Relaxed structures: Cd2Au2O5

In Cd2Au2O5, every Au atom was replaced by As or In. Each began in the structure of Cd2Au2O5, and the atoms and the lattice relaxed within its symmetry.

Cd2In2O5 (P-3m1), held on the lattice of Cd2Au2O5, relaxed in PBE+D3(BJ) (Quantum ESPRESSO):
{"group": "P-3m1", "cell": {"a": 3.419, "c": 11.541}, "sites": [["Cd", "2d", "1/3", "2/3", 0.888], ["In", "2c", 0, 0, 0.3458], ["O", "1a", 0, 0, 0], ["O", "2d", "1/3", "2/3", 0.2245], ["O", "2d", "1/3", "2/3", 0.5918]]}
